Relaxed structures: Ru3Rh2CoAl6

In Ru3Rh2CoAl6, one Ru atom in 6 (site 1 of 2) was replaced by Pd, Ag or Pt. All runs used one cell of 24 atoms, in which the atoms and the lattice relaxed.

Ru3Rh2CoAl6 (C2/m), relaxed in r2SCAN:
{"group": "C2/m", "cell": {"a": 7.238, "b": 12.534, "c": 4.177, "beta": 125.19}, "sites": [["Al", "4i", 0.2437, 0, 0.2437], ["Al", "8j", 0.2466, 0.1642, 0.7467], ["Co", "2c", 0, 0, 0.5], ["Rh", "4h", 0, 0.3334, 0.5], ["Ru", "2b", 0, 0.5, 0], ["Ru", "4g", 0, 0.1658, 0]]}

Ru3Rh2CoAl6 (C2/m), relaxed in PBEsol:
{"group": "C2/m", "cell": {"a": 7.224, "b": 12.512, "c": 4.171, "beta": 125.22}, "sites": [["Al", "4i", 0.2436, 0, 0.2436], ["Al", "8j", 0.2466, 0.1642, 0.7466], ["Co", "2c", 0, 0, 0.5], ["Rh", "4h", 0, 0.3335, 0.5], ["Ru", "2b", 0, 0.5, 0], ["Ru", "4g", 0, 0.1662, 0]]}

Ru3Rh2CoAl6 (C2/m), relaxed in HSE06:
{"group": "C2/m", "cell": {"a": 7.213, "b": 12.492, "c": 4.162, "beta": 125.19}, "sites": [["Al", "4i", 0.2441, 0, 0.2442], ["Al", "8j", 0.2468, 0.1643, 0.7468], ["Co", "2c", 0, 0, 0.5], ["Rh", "4h", 0, 0.3334, 0.5], ["Ru", "2b", 0, 0.5, 0], ["Ru", "4g", 0, 0.1654, 0]]}

Pd substituting for Ru (site 1 of 2) in Ru3Rh2CoAl6 (C2/m), 1 in 6, relaxed in r2SCAN:
24
Lattice="-2.0925 -2.9579 -6.278 2.0925 2.9579 -6.278 4.1867 -5.917 0" pbc="T T T"
Ru 2.093 -2.959 -12.543
Al 2.094 -4.46 -10.488
Al 2.092 -1.457 -10.488
Ru 0 0 -10.472
Rh 2.093 -5.961 -8.37
Ru 2.093 -2.959 -8.358
Rh 2.094 0.044 -8.37
Al 4.141 -4.445 -8.343
Al 0.046 -1.472 -8.343
Al 2.095 -4.406 -6.278
Co -0.012 -2.968 -6.303
Co 4.198 -2.949 -6.303
Al 2.092 -1.511 -6.278
Ru 0 0 -6.283
Al 2.094 -7.403 -6.235
Al 2.093 1.486 -6.235
Al 4.186 -4.384 -4.272
Al 0.001 -1.533 -4.272
Rh 2.115 -5.91 -4.157
Ru 2.093 -2.959 -4.198
Rh 2.072 -0.007 -4.157
Al 2.048 -4.42 -2.061
Al 2.138 -1.497 -2.061
Pd 0 0 -2.081

Pd substituting for Ru (site 1 of 2) in Ru3Rh2CoAl6 (C2/m), 1 in 6, relaxed in PBEsol:
24
Lattice="-2.0888 -2.9522 -6.2653 2.0888 2.9522 -6.2653 4.1803 -5.9062 0" pbc="T T T"
Ru 2.09 -2.953 -12.519
Al 2.091 -4.451 -10.467
Al 2.089 -1.455 -10.467
Ru 0 0 -10.446
Rh 2.09 -5.95 -8.352
Rh 2.09 0.044 -8.352
Al 4.137 -4.434 -8.324
Ru 2.09 -2.953 -8.345
Al 0.044 -1.472 -8.324
Al 2.092 -4.397 -6.265
Co -0.012 -2.963 -6.29
Co 4.192 -2.943 -6.29
Al 2.089 -1.509 -6.265
Ru 0 0 -6.271
Al 2.091 -7.393 -6.225
Al 2.089 1.487 -6.225
Al 4.18 -4.377 -4.261
Al 0.001 -1.529 -4.261
Ru 2.09 -2.953 -4.184
Rh 2.111 -5.899 -4.15
Rh 2.069 -0.007 -4.15
Al 2.048 -4.416 -2.056
Al 2.133 -1.491 -2.056
Pd 0 0 -2.084

Pd substituting for Ru (site 1 of 2) in Ru3Rh2CoAl6 (C2/m), 1 in 6, relaxed in HSE06:
24
Lattice="-2.0854 -2.9488 -6.2577 2.0854 2.9488 -6.2577 4.1722 -5.8985 0" pbc="T T T"
Ru 2.086 -2.949 -12.502
Al 2.087 -4.445 -10.452
Al 2.086 -1.454 -10.452
Ru 0 0 -10.445
Rh 2.084 -5.944 -8.344
Al 4.121 -4.438 -8.319
Ru 2.086 -2.949 -8.326
Al 0.051 -1.461 -8.319
Rh 2.088 0.046 -8.344
Al 2.087 -4.394 -6.258
Co -0.013 -2.958 -6.282
Co 4.185 -2.94 -6.282
Al 2.085 -1.504 -6.258
Ru 0 0 -6.263
Al 2.087 -7.371 -6.209
Al 2.086 1.472 -6.209
Al 4.172 -4.368 -4.261
Al 0.001 -1.53 -4.261
Ru 2.086 -2.949 -4.192
Rh 2.108 -5.891 -4.14
Rh 2.064 -0.008 -4.14
Al 2.036 -4.401 -2.058
Al 2.136 -1.497 -2.058
Pd 0 0 -2.066

Ag substituting for Ru (site 1 of 2) in Ru3Rh2CoAl6 (C2/m), 1 in 6, relaxed in r2SCAN:
24
Lattice="-2.101 -2.9663 -6.2993 2.101 2.9663 -6.2993 4.1988 -5.9304 0" pbc="T T T"
Ru 2.099 -2.965 -12.589
Al 2.097 -4.468 -10.522
Al 2.102 -1.463 -10.522
Ru 0 0 -10.506
Rh 2.1 -6.004 -8.398
Al 4.112 -4.478 -8.372
Ru 2.099 -2.965 -8.385
Al 0.087 -1.452 -8.372
Rh 2.099 0.074 -8.398
Al 2.099 -4.415 -6.295
Co -0.013 -2.983 -6.334
Co 4.212 -2.947 -6.334
Al 2.1 -1.515 -6.295
Ru 0 0 -6.306
Al 2.097 -7.397 -6.221
Al 2.102 1.466 -6.221
Al 4.197 -4.366 -4.329
Al 0.002 -1.565 -4.329
Rh 2.125 -5.92 -4.158
Ru 2.099 -2.965 -4.204
Rh 2.074 -0.011 -4.158
Al 2.012 -4.406 -2.068
Al 2.187 -1.525 -2.068
Ag 0 0 -2.1

Ag substituting for Ru (site 1 of 2) in Ru3Rh2CoAl6 (C2/m), 1 in 6, relaxed in PBEsol:
24
Lattice="-2.0969 -2.9599 -6.2869 2.0969 2.9599 -6.2869 4.192 -5.9186 0" pbc="T T T"
Ru 2.096 -2.959 -12.565
Al 2.094 -4.459 -10.502
Al 2.098 -1.46 -10.502
Ru 0 0 -10.48
Rh 2.098 -5.992 -8.38
Al 4.109 -4.465 -8.353
Ru 2.096 -2.959 -8.372
Al 0.083 -1.454 -8.353
Rh 2.094 0.073 -8.38
Al 2.095 -4.406 -6.282
Co -0.013 -2.978 -6.322
Co 4.205 -2.941 -6.322
Al 2.097 -1.513 -6.282
Ru 0 0 -6.293
Al 2.094 -7.387 -6.212
Al 2.098 1.468 -6.212
Al 4.19 -4.359 -4.317
Al 0.002 -1.56 -4.317
Rh 2.121 -5.907 -4.152
Ru 2.096 -2.959 -4.19
Rh 2.071 -0.011 -4.152
Al 2.012 -4.401 -2.062
Al 2.18 -1.518 -2.062
Ag 0 0 -2.104

Ag substituting for Ru (site 1 of 2) in Ru3Rh2CoAl6 (C2/m), 1 in 6, relaxed in HSE06:
24
Lattice="-2.095 -2.9589 -6.2778 2.095 2.9589 -6.2778 4.1854 -5.9144 0" pbc="T T T"
Ru 2.093 -2.957 -12.546
Al 2.09 -4.455 -10.486
Al 2.095 -1.46 -10.486
Ru 0 0 -10.477
Rh 2.091 -5.989 -8.371
Ru 2.093 -2.957 -8.351
Rh 2.094 0.075 -8.371
Al 4.091 -4.474 -8.346
Al 0.094 -1.441 -8.346
Al 2.09 -4.405 -6.275
Co -0.014 -2.974 -6.311
Co 4.2 -2.94 -6.311
Al 2.095 -1.509 -6.275
Ru 0 0 -6.285
Al 2.089 -7.366 -6.19
Al 2.096 1.451 -6.19
Al 4.184 -4.35 -4.32
Al 0.001 -1.564 -4.32
Ru 2.093 -2.957 -4.197
Rh 2.118 -5.903 -4.141
Rh 2.067 -0.011 -4.141
Al 1.998 -4.388 -2.063
Al 2.188 -1.527 -2.063
Ag 0 0 -2.085

Pt substituting for Ru (site 1 of 2) in Ru3Rh2CoAl6 (C2/m), 1 in 6, relaxed in r2SCAN:
24
Lattice="-2.0926 -2.9587 -6.2787 2.0926 2.9587 -6.2787 4.1862 -5.918 0" pbc="T T T"
Ru 2.093 -2.959 -12.542
Al 2.094 -4.461 -10.489
Al 2.092 -1.457 -10.489
Ru 0 0 -10.474
Rh 2.091 -5.956 -8.372
Ru 2.093 -2.959 -8.36
Rh 2.095 0.038 -8.372
Al 4.142 -4.445 -8.344
Al 0.044 -1.473 -8.344
Al 2.094 -4.407 -6.281
Co -0.014 -2.967 -6.304
Co 4.201 -2.951 -6.304
Al 2.092 -1.511 -6.281
Ru 0 0 -6.284
Al 2.093 -7.403 -6.235
Al 2.093 1.485 -6.235
Al 4.186 -4.388 -4.268
Al 0 -1.53 -4.268
Rh 2.113 -5.91 -4.159
Ru 2.093 -2.959 -4.204
Rh 2.074 -0.008 -4.159
Al 2.05 -4.421 -2.062
Al 2.136 -1.497 -2.062
Pt 0 0 -2.075

Pt substituting for Ru (site 1 of 2) in Ru3Rh2CoAl6 (C2/m), 1 in 6, relaxed in PBEsol:
24
Lattice="-2.0892 -2.9532 -6.2663 2.0892 2.9532 -6.2663 4.1804 -5.9079 0" pbc="T T T"
Ru 2.09 -2.954 -12.517
Al 2.091 -4.453 -10.469
Al 2.089 -1.455 -10.469
Ru 0 0 -10.448
Rh 2.089 -5.947 -8.354
Rh 2.092 0.039 -8.354
Al 4.137 -4.436 -8.326
Ru 2.09 -2.954 -8.347
Al 0.044 -1.472 -8.326
Al 2.091 -4.398 -6.268
Co -0.015 -2.962 -6.292
Co 4.195 -2.946 -6.292
Al 2.089 -1.51 -6.268
Ru 0 0 -6.271
Al 2.09 -7.393 -6.224
Al 2.09 1.485 -6.224
Al 4.18 -4.38 -4.26
Al 0 -1.528 -4.26
Rh 2.11 -5.9 -4.152
Ru 2.09 -2.954 -4.19
Rh 2.071 -0.008 -4.152
Al 2.048 -4.416 -2.057
Al 2.133 -1.492 -2.057
Pt 0 0 -2.078

Pt substituting for Ru (site 1 of 2) in Ru3Rh2CoAl6 (C2/m), 1 in 6, relaxed in HSE06:
24
Lattice="-2.0856 -2.9491 -6.2587 2.0856 2.9491 -6.2587 4.171 -5.8982 0" pbc="T T T"
Ru 2.086 -2.949 -12.501
Al 2.086 -4.444 -10.455
Al 2.085 -1.454 -10.455
Ru 0 0 -10.446
Rh 2.082 -5.939 -8.346
Al 4.122 -4.436 -8.321
Ru 2.086 -2.949 -8.328
Al 0.049 -1.462 -8.321
Rh 2.089 0.041 -8.346
Al 2.086 -4.394 -6.26
Co -0.017 -2.957 -6.285
Co 4.188 -2.941 -6.285
Al 2.085 -1.504 -6.26
Ru 0 0 -6.264
Al 2.085 -7.37 -6.21
Al 2.086 1.472 -6.21
Al 4.171 -4.371 -4.258
Al 0 -1.527 -4.258
Ru 2.086 -2.949 -4.198
Rh 2.107 -5.891 -4.142
Rh 2.064 -0.007 -4.142
Al 2.037 -4.402 -2.059
Al 2.134 -1.496 -2.059
Pt 0 0 -2.06
